Relaxed structures: Sc3InN4

One point defect at a time was put into Sc3InN4: N vacancy (next to 1 In and 5 Sc); N vacancy (next to 2 In and 4 Sc); In vacancy. The perfect cell has 32 atoms. Its lattice was held, and the atoms relaxed.

A neutral N vacancy (next to 2 In and 4 Sc) in Sc3InN4 (Cmmm), 32-atom cell, relaxed in PBEsol (VASP):
{"group": "Fmm2", "cell": {"a": 6.406, "b": 18.157, "c": 12.71}, "sites": [["In", "8b", 0.25, 0.25, 0.4997], ["In", "8d", 0.2398, 0, 0.7566], ["N", "4a", 0, 0, 0.1222], ["N", "4a", 0, 0, 0.3809], ["N", "4a", 0, 0, 0.6177], ["N", "8c", 0, 0.2498, 0.3701], ["N", "8c", 0, 0.2499, 0.6274], ["N", "16e", 0.2475, 0.1206, 0.9981], ["N", "16e", 0.2477, 0.1283, 0.7496], ["Sc", "8b", 0.25, 0.25, 0.2472], ["Sc", "8c", 0, 0.123, 0.124], ["Sc", "8c", 0, 0.1243, 0.3745], ["Sc", "8c", 0, 0.1267, 0.6248], ["Sc", "8c", 0, 0.1321, 0.8734], ["Sc", "8d", 0.2393, 0, 0.5068]]}

A neutral In vacancy in Sc3InN4 (Cmmm), 32-atom cell, spin-polarized, relaxed in PBEsol (VASP):
{"group": "Fmmm", "cell": {"a": 6.406, "b": 12.71, "c": 18.157}, "sites": [["In", "4b", 0, 0, 0.5], ["In", "8c", 0, 0.25, 0.25], ["N", "8i", 0, 0, 0.1322], ["N", "8i", 0, 0, 0.3729], ["N", "16k", 0.25, 0.1209, 0.25], ["N", "16m", 0, 0.2483, 0.1216], ["N", "16o", 0.2388, 0.1345, 0.5], ["Sc", "8h", 0, 0.2434, 0], ["Sc", "8i", 0, 0, 0.2507], ["Sc", "32p", 0.2453, 0.1231, 0.1216]]}
